Mo2SiN (P4/mmm)

This crystal was built from Nb2CN (P4/mmm; itself made from NbN by substitution) by replacing C by Si, then replacing Nb by Mo.

Structure relaxed by PBE in the program GPAW. Relaxed separately: the machine-learned potential PET-OMat-S and PBEsol (VASP).

Computing times, on virtual CPUs of a shared server
Method | k-points | One run
PBE (GPAW) | 11×11×8 | 2.1 min on 2 CPUs
PBEsol (VASP) | 11×11×8 | not given
TPSS (VASP) | 11×11×8 | not given
PET-OMat-S | n/a | under 1 s on 1 CPU
One run is the wall time to compute the 4-atom cell from scratch, at fixed geometry with those k-points, plus any analysis of its bands, orbitals and charges, which differs between methods.

A machine-learned potential finds that this structure, once disturbed, distorts and gains at least 620 meV per atom. The density of states is a broadened average over interpolated bands, and can be 20% or more from the value at the Fermi level itself. The Fermi velocity is from interpolated bands, which at times puts it 10 to 20% too low.

Formation energy (eV/atom): PBE gives 0.523, PET-OMat-S gives 0.444
Volume per atom (Å³): PBE gives 13.05, PET-OMat-S gives 13.06, PBEsol gives 12.64
Bulk modulus (GPa): PET-OMat-S gives 210
Density of states at E_F (states/eV per atom): PBE gives 0.96, PBEsol gives 0.90
Mean Fermi velocity (10⁵ m/s): PBE gives 3.3, PBEsol gives 3.5

It has no band gap in PBE, and the states at the Fermi level are mainly Mo d.

At 0 K, PET-OMat-S finds it unstable, with imaginary vibration at the zone centre (down to 325i cm⁻¹). In PBE it is unstable against its elements.

data_Mo2SiN
_symmetry_space_group_name_H-M 'P4/mmm'
_symmetry_Int_Tables_number 123
_cell_length_a 3.322
_cell_length_b 3.322
_cell_length_c 4.73
_cell_angle_alpha 90
_cell_angle_beta 90
_cell_angle_gamma 90
loop_
_atom_site_label
_atom_site_fract_x
_atom_site_fract_y
_atom_site_fract_z
Si1 0.5 0.5 0.5
N1 0 0 0
Mo1 0 0 0.5
Mo2 0.5 0.5 0